Crystal record: Ho4FeAs (P4/mcc)

The starting structure is that of Zr4CuP (P4/mcc), with Zr replaced by Ho, Cu replaced by Fe, and P replaced by As.

Method
VASP relaxed the atoms and the lattice in PBE, with PBE PAW potentials (Fe_pv, As, Ho_3), a 520 eV cutoff, Gaussian smearing of 0.1 eV and 4×4×5 k-points along the computed cell's own vectors. The spins are collinear and spin–orbit coupling is left out, so no moment has an orbital part. An atom's moment is the part within a sphere round it, so the atoms' moments needn't add up to the cell's. In a test, a search of spin orders like the one below ended with antiparallel spins for three in four known antiferromagnets, and with parallel ones for seven in eight ferromagnets.

Computing times, on virtual CPUs of a shared Intel Xeon server
Method | k-points | Work | Runs | Total CPU time
PBE (VASP) | 4×4×5 | 1 cell of 12 atoms, relaxed | 8 | 12 h
A total includes any relaxation, mostly from another method's geometry, and further runs for band edges, spin states, other properties or references, whose cells and meshes can differ.

The 4f electrons of Ho are frozen in the core, as in Ho³⁺, so no computed moment includes theirs. By Hund's rules the free ion has 10 μB, from spin and orbit together, and a crystal's field can lower that. The PBE formation energy is against the pure elements, each relaxed by the same method, and has no fitted corrections. In a test on known compounds, such values lay typically 0.05 eV per atom from measured enthalpies, and over 0.18 in one case of ten. It doesn't show whether the crystal is stable against other compounds.

Structure
The crystal is tetragonal (P4/mcc). Its 12-atom cell in POSCAR format:
Ho4FeAs
1.0
6.8934 0 0
0 6.8934 0
0 0 6.1409
Fe As Ho
2 2 8
Direct
0 0 0.25
0 0 0.75
0.5 0.5 0.75
0.5 0.5 0.25
0.1625 0.6913 0.5
0.6913 0.8375 0.5
0.3087 0.1625 0.5
0.8375 0.6913 0
0.8375 0.3087 0.5
0.3087 0.8375 0
0.6913 0.1625 0
0.1625 0.3087 0

Spin moments in μB, without the 4f electrons of Ho, in the same order of atoms:
PBE: 0.46 0.46 0.00 0.00 −0.04 −0.04 −0.04 −0.04 −0.04 −0.04 −0.04 −0.04

Results
Net spin moment of the 12-atom cell, without the 4f electrons of Ho: PBE gives 0.55 μB
Formation energy: PBE gives −0.410 eV/atom
Volume: PBE gives 24.32 Å³ per atom

In PBE the state given has parallel spins, and no gap or one of under 0.1 eV. Its spins started with sizes of 3 μB on Fe. The crystal was first relaxed from a start with parallel spins, and two other patterns of signs were then tried at that geometry. The first state is the one given. The nearest other had antiparallel spins that cancel, and lay 1 meV per atom of Fe above it. So small a difference leaves the true order open. The relaxation kept the symmetry of the atoms and their starting spins. Any distortions of under 0.02 Å were then averaged out.